Relaxed structures: Zr3Ti2Si3

One point defect at a time was put into Zr3Ti2Si3: Zr vacancy; B interstitial. The perfect cell has 32 atoms. Its lattice was held, and the atoms relaxed.

Zr3Ti2Si3 (P63/mcm), relaxed in r2SCAN (VASP):
{"group": "P6_3/mcm", "cell": {"a": 7.796, "c": 5.326}, "sites": [["Si", "6g", 0, 0.3977, 0.25], ["Ti", "4d", "1/3", "2/3", 0], ["Zr", "6g", 0, 0.2524, 0.75]]}

Zr3Ti2Si3 (P63/mcm), relaxed in PBEsol (Quantum ESPRESSO):
{"group": "P6_3/mcm", "cell": {"a": 7.735, "c": 5.269}, "sites": [["Si", "6g", 0, 0.3989, 0.25], ["Ti", "4d", "1/3", "2/3", 0], ["Zr", "6g", 0, 0.2507, 0.75]]}

A neutral Zr vacancy in Zr3Ti2Si3 (P63/mcm), 32-atom cell, relaxed in r2SCAN (VASP):
{"group": "Amm2", "cell": {"a": 10.652, "b": 13.504, "c": 7.796}, "sites": [["Si", "2a", 0, 0, 0.4007], ["Si", "2b", 0.5, 0, 0.4035], ["Si", "4c", 0.248, 0, 0.5997], ["Si", "4d", 0, 0.1984, 0.8021], ["Si", "4e", 0.5, 0.1995, 0.798], ["Si", "8f", 0.2507, 0.1991, 0.1992], ["Ti", "8f", 0.1254, 0.1674, 0.5002], ["Ti", "8f", 0.3751, 0.1663, 0.4989], ["Zr", "2a", 0, 0, 0.7495], ["Zr", "4c", 0.2508, 0, 0.2513], ["Zr", "4d", 0, 0.1255, 0.1272], ["Zr", "4e", 0.5, 0.1227, 0.1237], ["Zr", "8f", 0.2504, 0.1238, 0.875]]}

A neutral Zr vacancy in Zr3Ti2Si3 (P63/mcm), 32-atom cell, relaxed in PBEsol (Quantum ESPRESSO):
{"group": "Amm2", "cell": {"a": 10.538, "b": 13.397, "c": 7.735}, "sites": [["Si", "2a", 0, 0, 0.4017], ["Si", "2b", 0.5, 0, 0.4068], ["Si", "4c", 0.2502, 0, 0.5986], ["Si", "4d", 0, 0.1991, 0.8017], ["Si", "4e", 0.5, 0.1995, 0.7971], ["Si", "8f", 0.2504, 0.1997, 0.1997], ["Ti", "8f", 0.1255, 0.1672, 0.5003], ["Ti", "8f", 0.3751, 0.1672, 0.4982], ["Zr", "2a", 0, 0, 0.751], ["Zr", "4c", 0.2504, 0, 0.2502], ["Zr", "4d", 0, 0.1248, 0.1266], ["Zr", "4e", 0.5, 0.1219, 0.1235], ["Zr", "8f", 0.2505, 0.1231, 0.8756]]}

A neutral B interstitial in Zr3Ti2Si3 (P63/mcm), 32-atom cell, relaxed in r2SCAN (VASP):
{"group": "P-31m", "cell": {"a": 7.796, "c": 10.652}, "sites": [["B", "1a", 0, 0, 0], ["Si", "6k", 0, 0.3975, 0.3747], ["Si", "6k", 0, 0.4021, 0.8767], ["Ti", "2c", "1/3", "2/3", 0], ["Ti", "2d", "1/3", "2/3", 0.5], ["Ti", "4h", "1/3", "2/3", 0.2513], ["Zr", "6k", 0, 0.2481, 0.1264], ["Zr", "6k", 0, 0.2515, 0.6233]]}

A neutral B interstitial in Zr3Ti2Si3 (P63/mcm), 32-atom cell, relaxed in PBEsol (Quantum ESPRESSO):
{"group": "P-31m", "cell": {"a": 7.735, "c": 10.538}, "sites": [["B", "1a", 0, 0, 0], ["Si", "6k", 0, 0.3987, 0.375], ["Si", "6k", 0, 0.4021, 0.877], ["Ti", "2c", "1/3", "2/3", 0], ["Ti", "2d", "1/3", "2/3", 0.5], ["Ti", "4h", "1/3", "2/3", 0.2511], ["Zr", "6k", 0, 0.2479, 0.1271], ["Zr", "6k", 0, 0.25, 0.6234]]}
